Orthorhombic ZrIBr2 from first principles

The starting structure is a calculated one from the Open Quantum Materials Database.

The geometry is from r2SCAN+D3(BJ) (VASP, 450 eV cutoff) under symmetry constraints. Single-point runs followed with LDA (GPAW). Values from rev-vdW-DF2 (VASP) follow a separate relaxation.

Computing times, on virtual CPUs of a shared Intel Xeon server
Method | k-points | One run
r2SCAN+D3(BJ) (VASP) | 6×6×6 | not given
r2SCAN+D3(BJ) (GPAW) | 6×6×6 | 4.2 min on 8 CPUs
rev-vdW-DF2 (VASP) | 6×6×6 | not given
LDA (GPAW) | 6×6×6 | 5 min on 2 CPUs
r2SCAN+rVV10 (VASP) | 6×6×6 | not given
SCAN+rVV10 (VASP) | 6×6×6 | not given
One run is the wall time to compute the 8-atom cell from scratch, at fixed geometry with those k-points, plus any analysis of its bands, orbitals and charges, which differs between methods.

The formation energy's elemental references include the Br2 molecule and the I2 molecule. The density of states is a broadened average over interpolated bands, and can be 20% or more from the value at the Fermi level itself. A review of the runs doubts the band gap and density of states from r2SCAN+D3(BJ) (VASP), vdW-DF2 (SIESTA), r2SCAN+rVV10 (VASP) and SCAN+rVV10 (VASP), as the cell's symmetry or starting geometry may have kept it from a lower structure.

The crystal is orthorhombic (Cmcm). Its primitive cell in extended XYZ format, in Å:
8
Lattice="5.9039 -3.6237 0 5.9039 3.6237 0 0 0 6.31" pbc="T T T"
Br 1.908 -1.076 1.577
Br 9.9 1.076 4.732
Br 1.908 1.076 4.732
Br 9.9 -1.076 1.577
Zr 0 0 0
Zr 0 0 3.155
I 5.904 -1.187 1.577
I 5.904 1.187 4.732

Formation energy (eV/atom): r2SCAN+D3(BJ) gives −1.659, rev-vdW-DF2 gives −1.537
Volume per atom (Å³): r2SCAN+D3(BJ) gives 33.75, rev-vdW-DF2 gives 33.01
Density of states within 0.4 eV of E_F (states/eV per atom): r2SCAN+D3(BJ) gives 0.56, rev-vdW-DF2 gives 0.65, LDA gives 0.71

It has no band gap in r2SCAN+D3(BJ), and the states at the Fermi level are mainly Zr d. Local-orbital vdW-DF2 in the program SIESTA disagrees on the volume per atom, giving 36.36 Å³. The hybrid HSE06+D3(BJ) in the program VASP has no result, as it failed a test of convergence.